Crystal record: Al5In2GaSb4As4 (P1)

Al5In2GaSb4As4 was built from Ga2PAs (P21/m; itself made from GaP by substitution) by replacing 62.5% of the Ga by Al in an ordered pattern, then replacing P by Sb, then replacing 66.7% of the Ga by In in an ordered pattern.

How was it computed?
HSE06: hybrid DFT (our DFT code), gave the structure
r2SCAN: meta-GGA DFT (our DFT code), relaxed for itself

Computing times, on virtual CPUs of a shared AMD EPYC server
Method | k-points | One run
HSE06 (our DFT code) | 4×4×4 | 4.9 min on 8 CPUs
HSE06 (VASP) | 2×2×2 | not given
r2SCAN (our DFT code) | 4×4×4 | 2.3 min on 2 CPUs
MGGAC (VASP) | 4×4×4 | not given
HISS+SOC (our DFT code) | 2×2×2 | 2.6 min on 8 CPUs
One run is the wall time to compute the 16-atom cell from scratch, at fixed geometry with those k-points, plus any analysis of its bands, orbitals and charges, which differs between methods. Semilocal runs correct the energies, forces and stresses of HSE06 (VASP) and HISS+SOC (our DFT code) for a coarse k-mesh, and a single run's time leaves them out.

Spin-orbit coupling is left out of the properties listed below, though the crystal holds Sb.

Where are the atoms?
The crystal is triclinic (P1). Its primitive cell in POSCAR format:
Al5In2GaSb4As4
1.0
-7.3806 4.2816 -0.0071
7.3812 4.2826 0.0065
2.4536 -4.2815 -7.0838
Sb Al Ga In As
4 5 1 2 4
Direct
0.6223 0.3105 0.184
0.1174 0.8145 0.1802
0.8761 0.1877 0.8151
0.3838 0.6868 0.8198
0.1359 0.305 0.689
0.6456 0.8071 0.7045
0.6142 0.3182 0.6846
0.3651 0.1962 0.3127
0.8519 0.6908 0.2915
0.8913 0.1864 0.3237
0.3909 0.684 0.3295
0.1065 0.8133 0.6666
0.8682 0.678 0.8106
0.3813 0.1948 0.811
0.6328 0.8233 0.1896
0.117 0.3035 0.1877

What is known of its stability?
At 0 K, the machine-learned potential SevenNet-l3i5+D3(BJ) finds no imaginary vibration at the zone centre. Its HSE06 energy of mixing from Al5Ga3Sb4As4 and Al5In3Sb4As4 in the Cm structure is +3 meV/atom.

What does the calculation predict?
Property | Method and value
Band gap (eV) | HSE06 gives 0.67, r2SCAN gives 0.37
Formation energy (eV/atom) | HSE06 gives −0.191, r2SCAN gives −0.187
Volume per atom (Å³) | HSE06 gives 28.00, r2SCAN gives 28.02
Harmonic-mean electron mass (m_e) | r2SCAN gives 0.249

In HSE06 the gap is indirect. The machine-learned potential SevenNet-l3i5+D3(BJ) disagrees on the formation energy, giving −0.026 eV/atom. PBEsol in our DFT code disagrees on the formation energy, giving −0.046 eV/atom.